Relaxed structures: SrNi2In2

In SrNi2In2, every Sr atom was replaced by Na or Eu. Each began in the structure of SrNi2In2, and the atoms and the lattice relaxed within its symmetry.

SrNi2In2 (C2/m), relaxed in HSE06:
{"group": "C2/m", "cell": {"a": 10.404, "b": 4.287, "c": 4.991, "beta": 105.57}, "sites": [["In", "4i", 0.1582, 0.5, 0.5933], ["Ni", "4i", 0.2392, 0.5, 0.134], ["Sr", "2a", 0, 0, 0]]}

NaNi2In2 (C2/m), relaxed in r2SCAN:
{"group": "C2/m", "cell": {"a": 10.612, "b": 3.929, "c": 4.854, "beta": 102.0}, "sites": [["In", "4i", 0.1447, 0.5, 0.5745], ["Na", "2a", 0, 0, 0], ["Ni", "4i", 0.2381, 0.5, 0.1196]]}

NaNi2In2 (C2/m), relaxed in HSE06:
{"group": "C2/m", "cell": {"a": 10.532, "b": 3.982, "c": 4.876, "beta": 102.89}, "sites": [["In", "4i", 0.1463, 0.5, 0.5809], ["Na", "2a", 0, 0, 0], ["Ni", "4i", 0.2373, 0.5, 0.1261]]}

EuNi2In2 (C2/m), spin-polarized, relaxed in r2SCAN:
{"group": "C2/m", "cell": {"a": 10.281, "b": 4.092, "c": 5.011, "beta": 104.44}, "sites": [["Eu", "2a", 0, 0, 0], ["In", "4i", 0.1526, 0.5, 0.5789], ["Ni", "4i", 0.2355, 0.5, 0.12]]}

EuNi2In2 (C2/m), spin-polarized, relaxed in HSE06:
{"group": "C2/m", "cell": {"a": 10.204, "b": 4.253, "c": 5.001, "beta": 105.11}, "sites": [["Eu", "2a", 0, 0, 0], ["In", "4i", 0.1566, 0.5, 0.59], ["Ni", "4i", 0.2381, 0.5, 0.1304]]}

NaNi2In2 (C2/m), held on the lattice of SrNi2In2, relaxed in PBEsol:
{"group": "C2/m", "cell": {"a": 10.58, "b": 4.077, "c": 4.97, "beta": 104.6}, "sites": [["In", "4i", 0.151, 0.5, 0.5774], ["Na", "2a", 0, 0, 0], ["Ni", "4i", 0.2376, 0.5, 0.1187]]}

NaNi2In2 (C2/m), held on the lattice of SrNi2In2, relaxed in r2SCAN:
{"group": "C2/m", "cell": {"a": 10.735, "b": 4.124, "c": 4.983, "beta": 104.45}, "sites": [["In", "4i", 0.152, 0.5, 0.5784], ["Na", "2a", 0, 0, 0], ["Ni", "4i", 0.2389, 0.5, 0.1187]]}

NaNi2In2 (C2/m), held on the lattice of SrNi2In2, relaxed in HSE06:
{"group": "C2/m", "cell": {"a": 10.397, "b": 4.288, "c": 4.992, "beta": 105.57}, "sites": [["In", "4i", 0.156, 0.5, 0.5888], ["Na", "2a", 0, 0, 0], ["Ni", "4i", 0.2389, 0.5, 0.1284]]}
